Relaxed structures: LaYNb2O8

In LaYNb2O8, a fraction x of the Nb atoms was replaced by Ta. Every composition used one cell of 12 atoms with 2 of these sites, and the atoms and the lattice relaxed.

LaYTaNbO8 (C2), relaxed in PBEsol (VASP):
{"group": "C2", "cell": {"a": 7.082, "b": 11.124, "c": 5.1, "beta": 130.11}, "sites": [["La", "2a", 0, 0.3682, 0], ["Nb", "2b", 0, 0.1012, 0.5], ["O", "4c", 0.1415, 0.7897, 0.8953], ["O", "4c", 0.1642, 0.205, 0.4249], ["O", "4c", 0.2317, 0.0329, 0.9567], ["O", "4c", 0.2448, 0.9709, 0.4536], ["Ta", "2a", 0, 0.902, 0], ["Y", "2b", 0, 0.6316, 0.5]]}
